Relaxed structures: Hf4TiS5Se5

Biaxial strain was applied to Hf4TiS5Se5 in the (0001) plane. Positive strain is tensile. Indices refer to the conventional cell of the ordered crystal (P3m1). The atoms and the rest of the lattice relaxed, so that the only stress is the imposed one.

Hf4TiS5Se5 (P3m1), -1% biaxial strain in the (0001) plane, relaxed in r2SCAN+D3(BJ):
{"group": "P3m1", "cell": {"a": 3.617, "c": 30.176}, "sites": [["Hf", "1a", 0, 0, 0.0027], ["Hf", "1a", 0, 0, 0.2037], ["Hf", "1a", 0, 0, 0.4056], ["Hf", "1a", 0, 0, 0.7916], ["S", "1b", "1/3", "2/3", 0.0497], ["S", "1b", "1/3", "2/3", 0.4534], ["S", "1c", "2/3", "1/3", 0.3578], ["S", "1c", "2/3", "1/3", 0.5516], ["S", "1c", "2/3", "1/3", 0.7446], ["Se", "1b", "1/3", "2/3", 0.2571], ["Se", "1b", "1/3", "2/3", 0.6443], ["Se", "1b", "1/3", "2/3", 0.8457], ["Se", "1c", "2/3", "1/3", 0.1502], ["Se", "1c", "2/3", "1/3", 0.9485], ["Ti", "1a", 0, 0, 0.5934]]}

Hf4TiS5Se5 (P3m1), -1% biaxial strain in the (0001) plane, relaxed in rVV10:
{"group": "P3m1", "cell": {"a": 3.658, "c": 30.172}, "sites": [["Hf", "1a", 0, 0, 0.0028], ["Hf", "1a", 0, 0, 0.2038], ["Hf", "1a", 0, 0, 0.4056], ["Hf", "1a", 0, 0, 0.7915], ["S", "1b", "1/3", "2/3", 0.0504], ["S", "1b", "1/3", "2/3", 0.4539], ["S", "1c", "2/3", "1/3", 0.3572], ["S", "1c", "2/3", "1/3", 0.5509], ["S", "1c", "2/3", "1/3", 0.744], ["Se", "1b", "1/3", "2/3", 0.2583], ["Se", "1b", "1/3", "2/3", 0.6451], ["Se", "1b", "1/3", "2/3", 0.8468], ["Se", "1c", "2/3", "1/3", 0.1492], ["Se", "1c", "2/3", "1/3", 0.9476], ["Ti", "1a", 0, 0, 0.5929]]}

Hf4TiS5Se5 (P3m1), +1% biaxial strain in the (0001) plane, relaxed in r2SCAN+D3(BJ):
{"group": "P3m1", "cell": {"a": 3.69, "c": 29.907}, "sites": [["Hf", "1a", 0, 0, 0.0025], ["Hf", "1a", 0, 0, 0.2038], ["Hf", "1a", 0, 0, 0.4059], ["Hf", "1a", 0, 0, 0.7914], ["S", "1b", "1/3", "2/3", 0.0488], ["S", "1b", "1/3", "2/3", 0.453], ["S", "1c", "2/3", "1/3", 0.3588], ["S", "1c", "2/3", "1/3", 0.5524], ["S", "1c", "2/3", "1/3", 0.7451], ["Se", "1b", "1/3", "2/3", 0.2567], ["Se", "1b", "1/3", "2/3", 0.6438], ["Se", "1b", "1/3", "2/3", 0.845], ["Se", "1c", "2/3", "1/3", 0.1509], ["Se", "1c", "2/3", "1/3", 0.9488], ["Ti", "1a", 0, 0, 0.5934]]}

Hf4TiS5Se5 (P3m1), +1% biaxial strain in the (0001) plane, relaxed in rVV10:
{"group": "P3m1", "cell": {"a": 3.731, "c": 29.847}, "sites": [["Hf", "1a", 0, 0, 0.0028], ["Hf", "1a", 0, 0, 0.2038], ["Hf", "1a", 0, 0, 0.4058], ["Hf", "1a", 0, 0, 0.7913], ["S", "1b", "1/3", "2/3", 0.0496], ["S", "1b", "1/3", "2/3", 0.4535], ["S", "1c", "2/3", "1/3", 0.358], ["S", "1c", "2/3", "1/3", 0.5517], ["S", "1c", "2/3", "1/3", 0.7444], ["Se", "1b", "1/3", "2/3", 0.2579], ["Se", "1b", "1/3", "2/3", 0.6447], ["Se", "1b", "1/3", "2/3", 0.8462], ["Se", "1c", "2/3", "1/3", 0.1498], ["Se", "1c", "2/3", "1/3", 0.9478], ["Ti", "1a", 0, 0, 0.5927]]}

Hf4TiS5Se5 (P3m1), +2% biaxial strain in the (0001) plane, relaxed in r2SCAN+D3(BJ):
{"group": "P3m1", "cell": {"a": 3.727, "c": 29.765}, "sites": [["Hf", "1a", 0, 0, 0.0024], ["Hf", "1a", 0, 0, 0.2038], ["Hf", "1a", 0, 0, 0.406], ["Hf", "1a", 0, 0, 0.7912], ["S", "1b", "1/3", "2/3", 0.0483], ["S", "1b", "1/3", "2/3", 0.4528], ["S", "1c", "2/3", "1/3", 0.3592], ["S", "1c", "2/3", "1/3", 0.5529], ["S", "1c", "2/3", "1/3", 0.7453], ["Se", "1b", "1/3", "2/3", 0.2564], ["Se", "1b", "1/3", "2/3", 0.6436], ["Se", "1b", "1/3", "2/3", 0.8446], ["Se", "1c", "2/3", "1/3", 0.1511], ["Se", "1c", "2/3", "1/3", 0.949], ["Ti", "1a", 0, 0, 0.5934]]}

Hf4TiS5Se5 (P3m1), +2% biaxial strain in the (0001) plane, relaxed in rVV10:
{"group": "P3m1", "cell": {"a": 3.768, "c": 29.679}, "sites": [["Hf", "1a", 0, 0, 0.0027], ["Hf", "1a", 0, 0, 0.2039], ["Hf", "1a", 0, 0, 0.4059], ["Hf", "1a", 0, 0, 0.7911], ["S", "1b", "1/3", "2/3", 0.0492], ["S", "1b", "1/3", "2/3", 0.4533], ["S", "1c", "2/3", "1/3", 0.3584], ["S", "1c", "2/3", "1/3", 0.5521], ["S", "1c", "2/3", "1/3", 0.7446], ["Se", "1b", "1/3", "2/3", 0.2577], ["Se", "1b", "1/3", "2/3", 0.6445], ["Se", "1b", "1/3", "2/3", 0.8459], ["Se", "1c", "2/3", "1/3", 0.15], ["Se", "1c", "2/3", "1/3", 0.948], ["Ti", "1a", 0, 0, 0.5927]]}

Hf4TiS5Se5 (P3m1), +2% biaxial strain in the (0001) plane, other dimensions held, relaxed in r2SCAN+D3(BJ):
{"group": "P3m1", "cell": {"a": 3.727, "c": 30.042}, "sites": [["Hf", "1a", 0, 0, 0.0024], ["Hf", "1a", 0, 0, 0.2037], ["Hf", "1a", 0, 0, 0.4059], ["Hf", "1a", 0, 0, 0.7914], ["S", "1b", "1/3", "2/3", 0.048], ["S", "1b", "1/3", "2/3", 0.4523], ["S", "1c", "2/3", "1/3", 0.3595], ["S", "1c", "2/3", "1/3", 0.5532], ["S", "1c", "2/3", "1/3", 0.7458], ["Se", "1b", "1/3", "2/3", 0.2559], ["Se", "1b", "1/3", "2/3", 0.6432], ["Se", "1b", "1/3", "2/3", 0.8443], ["Se", "1c", "2/3", "1/3", 0.1515], ["Se", "1c", "2/3", "1/3", 0.9495], ["Ti", "1a", 0, 0, 0.5934]]}

Hf4TiS5Se5 (P3m1), +2% biaxial strain in the (0001) plane, other dimensions held, relaxed in rVV10:
{"group": "P3m1", "cell": {"a": 3.768, "c": 30.012}, "sites": [["Hf", "1a", 0, 0, 0.0027], ["Hf", "1a", 0, 0, 0.2038], ["Hf", "1a", 0, 0, 0.4057], ["Hf", "1a", 0, 0, 0.7913], ["S", "1b", "1/3", "2/3", 0.0488], ["S", "1b", "1/3", "2/3", 0.4528], ["S", "1c", "2/3", "1/3", 0.3587], ["S", "1c", "2/3", "1/3", 0.5525], ["S", "1c", "2/3", "1/3", 0.7452], ["Se", "1b", "1/3", "2/3", 0.2571], ["Se", "1b", "1/3", "2/3", 0.6441], ["Se", "1b", "1/3", "2/3", 0.8455], ["Se", "1c", "2/3", "1/3", 0.1505], ["Se", "1c", "2/3", "1/3", 0.9485], ["Ti", "1a", 0, 0, 0.5927]]}
